Relaxed structures: Ba3Lu2O7

Biaxial strain was applied to Ba3Lu2O7 in the (110) plane. Positive strain is tensile. Indices refer to the conventional cell of the ordered crystal (I4/mmm). The atoms and the rest of the lattice relaxed, so that the only stress is the imposed one.

Ba3Lu2O7 (I4/mmm), relaxed in PBEsol (our DFT code):
{"group": "I4/mmm", "cell": {"a": 4.256, "c": 21.644}, "sites": [["Ba", "2a", 0, 0, 0], ["Ba", "4e", 0, 0, 0.1845], ["Lu", "4e", 0, 0, 0.4015], ["O", "2b", 0, 0, 0.5], ["O", "4e", 0, 0, 0.302], ["O", "8g", 0, 0.5, 0.0978]]}

Ba3Lu2O7 (I4/mmm), relaxed in SG4 (VASP):
{"group": "I4/mmm", "cell": {"a": 4.274, "c": 21.667}, "sites": [["Ba", "2a", 0, 0, 0], ["Ba", "4e", 0, 0, 0.1844], ["Lu", "4e", 0, 0, 0.4012], ["O", "2b", 0, 0, 0.5], ["O", "4e", 0, 0, 0.3013], ["O", "8g", 0, 0.5, 0.0981]]}

Ba3Lu2O7 (I4/mmm), relaxed in r2SCAN+D3(BJ)-ATM (our DFT code):
{"group": "I4/mmm", "cell": {"a": 4.269, "c": 21.816}, "sites": [["Ba", "2a", 0, 0, 0], ["Ba", "4e", 0, 0, 0.1846], ["Lu", "4e", 0, 0, 0.4019], ["O", "2b", 0, 0, 0.5], ["O", "4e", 0, 0, 0.3027], ["O", "8g", 0, 0.5, 0.0975]]}

Ba3Lu2O7 (I4/mmm), relaxed in HSE06 (our DFT code):
{"group": "I4/mmm", "cell": {"a": 4.317, "c": 21.72}, "sites": [["Ba", "2a", 0, 0, 0], ["Ba", "4e", 0, 0, 0.1838], ["Lu", "4e", 0, 0, 0.401], ["O", "2b", 0, 0, 0.5], ["O", "4e", 0, 0, 0.3013], ["O", "8g", 0, 0.5, 0.0982]]}

Ba3Lu2O7 (I4/mmm), -1% biaxial strain in the (110) plane, relaxed in r2SCAN (our DFT code):
{"group": "Fmmm", "cell": {"a": 5.992, "b": 6.1, "c": 21.647}, "sites": [["Ba", "4a", 0, 0, 0], ["Ba", "8i", 0, 0, 0.1845], ["Lu", "8i", 0, 0, 0.4017], ["O", "4b", 0, 0, 0.5], ["O", "8i", 0, 0, 0.3023], ["O", "16j", 0.25, 0.25, 0.0974]]}

Ba3Lu2O7 (I4/mmm), -1% biaxial strain in the (110) plane, relaxed in PBEsol (our DFT code):
{"group": "Fmmm", "cell": {"a": 5.958, "b": 6.067, "c": 21.427}, "sites": [["Ba", "4a", 0, 0, 0], ["Ba", "8i", 0, 0, 0.1844], ["Lu", "8i", 0, 0, 0.4013], ["O", "4b", 0, 0, 0.5], ["O", "8i", 0, 0, 0.3015], ["O", "16j", 0.25, 0.25, 0.0977]]}

Ba3Lu2O7 (I4/mmm), -1% biaxial strain in the (110) plane, relaxed in r2SCAN+D3(BJ)-ATM (our DFT code):
{"group": "Fmmm", "cell": {"a": 5.977, "b": 6.084, "c": 21.598}, "sites": [["Ba", "4a", 0, 0, 0], ["Ba", "8i", 0, 0, 0.1845], ["Lu", "8i", 0, 0, 0.4017], ["O", "4b", 0, 0, 0.5], ["O", "8i", 0, 0, 0.3022], ["O", "16j", 0.25, 0.25, 0.0974]]}

Ba3Lu2O7 (I4/mmm), -1% biaxial strain in the (110) plane, relaxed in HSE06 (our DFT code):
{"group": "Fmmm", "cell": {"a": 6.045, "b": 6.155, "c": 21.502}, "sites": [["Ba", "4a", 0, 0, 0], ["Ba", "8i", 0, 0, 0.1836], ["Lu", "8i", 0, 0, 0.4008], ["O", "4b", 0, 0, 0.5], ["O", "8i", 0, 0, 0.3008], ["O", "16j", 0.25, 0.25, 0.0982]]}

Ba3Lu2O7 (I4/mmm), +1% biaxial strain in the (110) plane, relaxed in r2SCAN (our DFT code):
{"group": "Fmmm", "cell": {"a": 6.007, "b": 6.114, "c": 22.084}, "sites": [["Ba", "4a", 0, 0, 0], ["Ba", "8i", 0, 0, 0.1846], ["Lu", "8i", 0, 0, 0.4021], ["O", "4b", 0, 0, 0.5], ["O", "8i", 0, 0, 0.3034], ["O", "16j", 0.25, 0.25, 0.0976]]}

Ba3Lu2O7 (I4/mmm), +1% biaxial strain in the (110) plane, relaxed in PBEsol (our DFT code):
{"group": "Fmmm", "cell": {"a": 5.971, "b": 6.079, "c": 21.86}, "sites": [["Ba", "4a", 0, 0, 0], ["Ba", "8i", 0, 0, 0.1846], ["Lu", "8i", 0, 0, 0.4017], ["O", "4b", 0, 0, 0.5], ["O", "8i", 0, 0, 0.3025], ["O", "16j", 0.25, 0.25, 0.0979]]}

Ba3Lu2O7 (I4/mmm), +1% biaxial strain in the (110) plane, relaxed in r2SCAN+D3(BJ)-ATM (our DFT code):
{"group": "Fmmm", "cell": {"a": 5.992, "b": 6.098, "c": 22.034}, "sites": [["Ba", "4b", 0, 0, 0.5], ["Ba", "8i", 0, 0, 0.3153], ["Lu", "8i", 0, 0, 0.0979], ["O", "4a", 0, 0, 0], ["O", "8i", 0, 0, 0.1968], ["O", "16j", 0.25, 0.25, 0.0975]]}

Ba3Lu2O7 (I4/mmm), +1% biaxial strain in the (110) plane, relaxed in HSE06 (our DFT code):
{"group": "Fmmm", "cell": {"a": 6.056, "b": 6.167, "c": 21.937}, "sites": [["Ba", "4a", 0, 0, 0], ["Ba", "8i", 0, 0, 0.1839], ["Lu", "8i", 0, 0, 0.4012], ["O", "4b", 0, 0, 0.5], ["O", "8i", 0, 0, 0.3018], ["O", "16j", 0.25, 0.25, 0.0984]]}

Ba3Lu2O7 (I4/mmm), +2% biaxial strain in the (110) plane, relaxed in r2SCAN (our DFT code):
{"group": "Fmmm", "cell": {"a": 5.962, "b": 6.174, "c": 22.303}, "sites": [["Ba", "4a", 0, 0, 0], ["Ba", "8i", 0, 0, 0.1846], ["Lu", "8i", 0, 0, 0.4023], ["O", "4b", 0, 0, 0.5], ["O", "8i", 0, 0, 0.3039], ["O", "16j", 0.25, 0.25, 0.0976]]}

Ba3Lu2O7 (I4/mmm), +2% biaxial strain in the (110) plane, relaxed in PBEsol (our DFT code):
{"group": "Fmmm", "cell": {"a": 5.924, "b": 6.139, "c": 22.077}, "sites": [["Ba", "4a", 0, 0, 0], ["Ba", "8i", 0, 0, 0.1847], ["Lu", "8i", 0, 0, 0.4018], ["O", "4b", 0, 0, 0.5], ["O", "8i", 0, 0, 0.303], ["O", "16j", 0.25, 0.25, 0.0979]]}

Ba3Lu2O7 (I4/mmm), +2% biaxial strain in the (110) plane, relaxed in SG4 (VASP):
{"group": "Fmmm", "cell": {"a": 5.951, "b": 6.165, "c": 22.099}, "sites": [["Ba", "4a", 0, 0, 0], ["Ba", "8i", 0, 0, 0.1845], ["Lu", "8i", 0, 0, 0.4016], ["O", "4b", 0, 0, 0.5], ["O", "8i", 0, 0, 0.3023], ["O", "16j", 0.25, 0.25, 0.0983]]}

Ba3Lu2O7 (I4/mmm), +2% biaxial strain in the (110) plane, relaxed in r2SCAN+D3(BJ)-ATM (our DFT code):
{"group": "Fmmm", "cell": {"a": 5.948, "b": 6.159, "c": 22.252}, "sites": [["Ba", "4b", 0, 0, 0.5], ["Ba", "8i", 0, 0, 0.3153], ["Lu", "8i", 0, 0, 0.0977], ["O", "4a", 0, 0, 0], ["O", "8i", 0, 0, 0.1962], ["O", "16j", 0.25, 0.25, 0.0975]]}

Ba3Lu2O7 (I4/mmm), +2% biaxial strain in the (110) plane, relaxed in HSE06 (our DFT code):
{"group": "Fmmm", "cell": {"a": 6.005, "b": 6.228, "c": 22.154}, "sites": [["Ba", "4a", 0, 0, 0], ["Ba", "8i", 0, 0, 0.1841], ["Lu", "8i", 0, 0, 0.4014], ["O", "4b", 0, 0, 0.5], ["O", "8i", 0, 0, 0.3023], ["O", "16j", 0.25, 0.25, 0.0984]]}

Ba3Lu2O7 (I4/mmm), +2% biaxial strain in the (110) plane, other dimensions held, relaxed in r2SCAN (our DFT code):
{"group": "Fmmm", "cell": {"a": 6.053, "b": 6.174, "c": 22.303}, "sites": [["Ba", "4a", 0, 0, 0], ["Ba", "8i", 0, 0, 0.1841], ["Lu", "8i", 0, 0, 0.4023], ["O", "4b", 0, 0, 0.5], ["O", "8i", 0, 0, 0.304], ["O", "16j", 0.25, 0.25, 0.0976]]}

Ba3Lu2O7 (I4/mmm), +2% biaxial strain in the (110) plane, other dimensions held, relaxed in PBEsol (our DFT code):
{"group": "Fmmm", "cell": {"a": 6.019, "b": 6.139, "c": 22.077}, "sites": [["Ba", "4a", 0, 0, 0], ["Ba", "8i", 0, 0, 0.1842], ["Lu", "8i", 0, 0, 0.4018], ["O", "4b", 0, 0, 0.5], ["O", "8i", 0, 0, 0.303], ["O", "16j", 0.25, 0.25, 0.0981]]}

Ba3Lu2O7 (I4/mmm), +2% biaxial strain in the (110) plane, other dimensions held, relaxed in r2SCAN+D3(BJ)-ATM (our DFT code):
{"group": "Fmmm", "cell": {"a": 6.038, "b": 6.159, "c": 22.252}, "sites": [["Ba", "4a", 0, 0, 0], ["Ba", "8i", 0, 0, 0.1842], ["Lu", "8i", 0, 0, 0.4023], ["O", "4b", 0, 0, 0.5], ["O", "8i", 0, 0, 0.3038], ["O", "16j", 0.25, 0.25, 0.0976]]}

Ba3Lu2O7 (I4/mmm), +2% biaxial strain in the (110) plane, other dimensions held, relaxed in HSE06 (our DFT code):
{"group": "Fmmm", "cell": {"a": 6.106, "b": 6.228, "c": 22.154}, "sites": [["Ba", "4a", 0, 0, 0], ["Ba", "8i", 0, 0, 0.1835], ["Lu", "8i", 0, 0, 0.4013], ["O", "4b", 0, 0, 0.5], ["O", "8i", 0, 0, 0.3024], ["O", "16j", 0.25, 0.25, 0.0986]]}
